Relaxed structures: TiAl2

One point defect at a time was put into TiAl2: Al vacancy (site 2 of 2); Ti vacancy. The perfect cell has 36 atoms. Its lattice was held, and the atoms relaxed.

A neutral Al vacancy (site 2 of 2) in TiAl2 (P63/mmc), 36-atom cell, relaxed in r2SCAN:
{"group": "Amm2", "cell": {"a": 8.37, "b": 15.346, "c": 8.86}, "sites": [["Al", "2a", 0, 0, 0.8297], ["Al", "4c", 0.264, 0, 0.634], ["Al", "4d", 0, 0.0807, 0.0766], ["Al", "4d", 0, 0.0862, 0.5789], ["Al", "4d", 0, 0.1678, 0.3374], ["Al", "4d", 0, 0.2487, 0.581], ["Al", "4e", 0.5, 0.0794, 0.3002], ["Al", "4e", 0.5, 0.0861, 0.7383], ["Al", "4e", 0.5, 0.1584, 0.9974], ["Al", "4e", 0.5, 0.2485, 0.7575], ["Al", "8f", 0.2536, 0.1628, 0.1701], ["Ti", "4c", 0.1783, 0, 0.3265], ["Ti", "4c", 0.314, 0, 0.9996], ["Ti", "8f", 0.1851, 0.1665, 0.832], ["Ti", "8f", 0.3105, 0.1737, 0.503]]}

A neutral Al vacancy (site 2 of 2) in TiAl2 (P63/mmc), 36-atom cell, relaxed in PBEsol:
{"group": "Amm2", "cell": {"a": 8.357, "b": 15.299, "c": 8.833}, "sites": [["Al", "2a", 0, 0, 0.8289], ["Al", "4c", 0.266, 0, 0.6288], ["Al", "4d", 0, 0.0808, 0.0759], ["Al", "4d", 0, 0.0862, 0.5788], ["Al", "4d", 0, 0.1679, 0.3373], ["Al", "4d", 0, 0.2488, 0.581], ["Al", "4e", 0.5, 0.0794, 0.3067], ["Al", "4e", 0.5, 0.0863, 0.737], ["Al", "4e", 0.5, 0.1574, 0.9975], ["Al", "4e", 0.5, 0.2487, 0.7582], ["Al", "8f", 0.2542, 0.162, 0.1708], ["Ti", "4c", 0.1778, 0, 0.3253], ["Ti", "4c", 0.3138, 0, 0.9991], ["Ti", "8f", 0.1847, 0.1665, 0.8318], ["Ti", "8f", 0.3102, 0.1746, 0.5036]]}

A neutral Ti vacancy in TiAl2 (P63/mmc), 36-atom cell, relaxed in r2SCAN:
{"group": "P31m", "cell": {"a": 8.86, "c": 8.37}, "sites": [["Al", "3c", 0, 0.4946, 0.252], ["Al", "3c", 0, 0.6607, 0], ["Al", "3c", 0, 0.6669, 0.4996], ["Al", "3c", 0, 0.8371, 0.7473], ["Al", "6d", 0.1642, 0.3371, 0.2515], ["Al", "6d", 0.1709, 0.6649, 0.7491], ["Ti", "1a", 0, 0, 0.4354], ["Ti", "2b", "1/3", "2/3", 0.0643], ["Ti", "2b", "1/3", "2/3", 0.4368], ["Ti", "3c", 0, 0.3314, 0.5652], ["Ti", "3c", 0, 0.3338, 0.9342]]}

A neutral Ti vacancy in TiAl2 (P63/mmc), 36-atom cell, relaxed in PBEsol:
{"group": "P31m", "cell": {"a": 8.833, "c": 8.357}, "sites": [["Al", "3c", 0, 0.4946, 0.2521], ["Al", "3c", 0, 0.6608, 0], ["Al", "3c", 0, 0.6673, 0.4996], ["Al", "3c", 0, 0.8371, 0.7477], ["Al", "6d", 0.1639, 0.3369, 0.2512], ["Al", "6d", 0.1708, 0.6648, 0.749], ["Ti", "1a", 0, 0, 0.4359], ["Ti", "2b", "1/3", "2/3", 0.0648], ["Ti", "2b", "1/3", "2/3", 0.4365], ["Ti", "3c", 0, 0.3314, 0.5653], ["Ti", "3c", 0, 0.3342, 0.9339]]}
